Relaxed structures: HfTiC2

Films of HfTiC2 with (110) faces were cut to different thicknesses. Each has the bulk's composition, and bare surfaces. Indices refer to the conventional cell of the ordered crystal (P4/mmm). On the cubic axes of the simpler crystal in which Ti and Hf aren't told apart, (110) is of the type {100}. The in-plane lattice was held at the bulk's, and all atoms relaxed.

The (110) surface of HfTiC2 (P4/mmm), 4.5 Å film, relaxed in PBEsol (GPAW):
8
Lattice="4.4677 0 0 0 4.4835 0 0 0 15.2372" pbc="T T F"
Hf 2.234 0 6.503
C 2.234 2.242 6.493
C 0 0 6.573
Ti 0 2.242 6.639
Ti 0 0 8.599
C 2.234 0 8.744
C 0 2.242 8.665
Hf 2.234 2.242 8.734

The (110) surface of HfTiC2 (P4/mmm), 6.7 Å film, relaxed in PBEsol (GPAW):
12
Lattice="4.4677 0 0 0 4.4835 0 0 0 17.4745" pbc="T T F"
Hf 2.234 0 6.531
C 2.234 2.242 6.463
C 0 0 6.551
Ti 0 2.242 6.645
Ti 0 0 8.737
C 2.234 0 8.737
C 0 2.242 8.737
Hf 2.234 2.242 8.737
Ti 0 2.242 10.829
C 0 0 10.923
Hf 2.234 0 10.944
C 2.234 2.242 11.012

The (110) surface of HfTiC2 (P4/mmm), 8.9 Å film, relaxed in PBEsol (GPAW):
16
Lattice="4.4677 0 0 0 4.4835 0 0 0 19.7117" pbc="T T F"
C 2.234 2.242 6.443
Hf 2.234 0 6.509
C 0 0 6.561
Ti 0 2.242 6.666
Ti 0 0 8.743
C 2.234 0 8.719
C 0 2.242 8.74
Hf 2.234 2.242 8.756
C 0 0 10.971
Hf 2.234 0 10.956
Ti 0 2.242 10.968
C 2.234 2.242 10.993
Ti 0 0 13.046
C 0 2.242 13.151
Hf 2.234 2.242 13.203
C 2.234 0 13.269
